Crystal record: CuAgCdSiSe2Te2 (C2)

This crystal was derived from Cu2ZnSiSe2Te2 (Fmm2) by replacing 50% of the Cu by Ag in an ordered pattern, then replacing Zn by Cd.

How was it computed?
Structure relaxed by HSE06 in the program VASP. Relaxed separately: r2SCAN (VASP), the machine-learned potential PET-OMat-S and PBEsol (VASP).

Computing times, on virtual CPUs of a shared Intel Xeon server
Method | k-points | One run
HSE06 (VASP) | 3×3×3 | 6.2 min on 16 CPUs
PBEsol (VASP) | 7×7×7 | 2.9 min on 4 CPUs
r2SCAN (VASP) | 7×7×7 | 6.2 min on 16 CPUs
PET-OMat-S | n/a | under 1 s on 1 CPU
One run is the wall time to compute the 8-atom cell from scratch, at fixed geometry with those k-points, plus any analysis of its bands, orbitals and charges, which differs between methods. Semilocal runs correct the energies, forces and stresses of HSE06 (VASP) for a coarse k-mesh, and a single run's time leaves them out.

Spin-orbit coupling is left out of the properties listed below, though the crystal holds Te. The HSE06 k-mesh is coarse, which can put its gap about 0.05 eV off.

What does the calculation predict?
Property | HSE06 | r2SCAN | PET-OMat-S | PBEsol
Band gap (eV) | 1.08 | 0.50 | n/a | 0.13
Formation energy (eV/atom) | −0.380 | −0.324 | −0.262 | −0.217
Volume per atom (Å³) | 26.98 | 26.76 | 27.50 | 26.08
Bulk modulus (GPa) | n/a | n/a | 47 | n/a
Harmonic-mean electron mass (m_e) | n/a | 0.095 | n/a | n/a

What is known of its stability?
At 0 K, PET-OMat-S finds no imaginary vibration in a supercell of 64 atoms.

Where are the atoms?
The crystal is monoclinic (C2). Its primitive cell in extended XYZ format, in Å:
8
Lattice="0.0288 4.3287 5.8818 4.239 0.0285 5.8818 4.2678 4.3572 0" pbc="T T T"
Si 4.268 4.357 3.189
Ag 6.402 6.536 5.882
Cu 6.402 6.536 11.763
Cd 4.268 4.357 9.037
Se 2.408 4.467 4.55
Se 6.127 4.247 4.55
Te 4.358 1.992 7.504
Te 4.177 6.722 7.504

Cd has 2 Se at 2.76 and 2 Te at 2.82 Å; Cu has 2 Se at 2.45 and 2 Te at 2.60 Å; Si has 2 Se at 2.31 and 2 Te at 2.51 Å.